Relaxed structures: CaH2GeO4

In CaH2GeO4 at 6 GPa, every Ca atom was replaced by Ba or Pb. Each began in the structure of CaH2GeO4, and the atoms and the lattice relaxed at 6 GPa within its symmetry.

CaH2GeO4 (I-42d), at 6 GPa, relaxed in r2SCAN (VASP):
{"group": "I-42d", "cell": {"a": 6.983, "c": 6.356}, "sites": [["Ca", "4b", 0, 0, 0.5], ["Ge", "4a", 0, 0, 0], ["H", "8d", 0.1915, 0.75, 0.125], ["O", "16e", 0.0813, 0.1843, 0.8363]]}

CaH2GeO4 (I-42d), at 6 GPa, relaxed in PBEsol (VASP):
{"group": "I-42d", "cell": {"a": 6.967, "c": 6.33}, "sites": [["Ca", "4b", 0, 0, 0.5], ["Ge", "4a", 0, 0, 0], ["H", "8d", 0.1923, 0.75, 0.125], ["O", "16e", 0.0805, 0.1853, 0.8347]]}

CaH2GeO4 (I-42d), at 6 GPa, relaxed in optB88-vdW (CP2K):
{"group": "I-42d", "cell": {"a": 7.022, "c": 6.393}, "sites": [["Ca", "4b", 0, 0, 0.5], ["Ge", "4a", 0, 0, 0], ["H", "8d", 0.1929, 0.75, 0.125], ["O", "16e", 0.0806, 0.1853, 0.8351]]}

BaH2GeO4 (I-42d), at 6 GPa, relaxed in r2SCAN (VASP):
{"group": "I-42d", "cell": {"a": 7.44, "c": 6.873}, "sites": [["Ba", "4b", 0, 0, 0.5], ["Ge", "4a", 0, 0, 0], ["H", "8d", 0.1691, 0.75, 0.125], ["O", "16e", 0.09, 0.1683, 0.8503]]}

BaH2GeO4 (I-42d), at 6 GPa, relaxed in PBEsol (VASP):
{"group": "I-42d", "cell": {"a": 7.417, "c": 6.815}, "sites": [["Ba", "4b", 0, 0, 0.5], ["Ge", "4a", 0, 0, 0], ["H", "8d", 0.1704, 0.75, 0.125], ["O", "16e", 0.0891, 0.1696, 0.8482]]}

BaH2GeO4 (I-42d), at 6 GPa, relaxed in optB88-vdW (CP2K):
{"group": "I-42d", "cell": {"a": 7.511, "c": 6.943}, "sites": [["Ba", "4b", 0, 0, 0.5], ["Ge", "4a", 0, 0, 0], ["H", "8d", 0.1682, 0.75, 0.125], ["O", "16e", 0.09, 0.1679, 0.8492]]}

PbH2GeO4 (I-42d), at 6 GPa, relaxed in r2SCAN (VASP):
{"group": "I-42d", "cell": {"a": 7.27, "c": 6.662}, "sites": [["Ge", "4a", 0, 0, 0], ["H", "8d", 0.1795, 0.75, 0.125], ["O", "16e", 0.087, 0.1757, 0.8464], ["Pb", "4b", 0, 0, 0.5]]}

PbH2GeO4 (I-42d), at 6 GPa, relaxed in PBEsol (VASP):
{"group": "I-42d", "cell": {"a": 7.262, "c": 6.619}, "sites": [["Ge", "4a", 0, 0, 0], ["H", "8d", 0.1802, 0.75, 0.125], ["O", "16e", 0.0864, 0.1764, 0.8446], ["Pb", "4b", 0, 0, 0.5]]}

PbH2GeO4 (I-42d), at 6 GPa, relaxed in optB88-vdW (CP2K):
{"group": "I-42d", "cell": {"a": 7.357, "c": 6.759}, "sites": [["Ge", "4a", 0, 0, 0], ["H", "8d", 0.1777, 0.75, 0.125], ["O", "16e", 0.0873, 0.1745, 0.8458], ["Pb", "4b", 0, 0, 0.5]]}
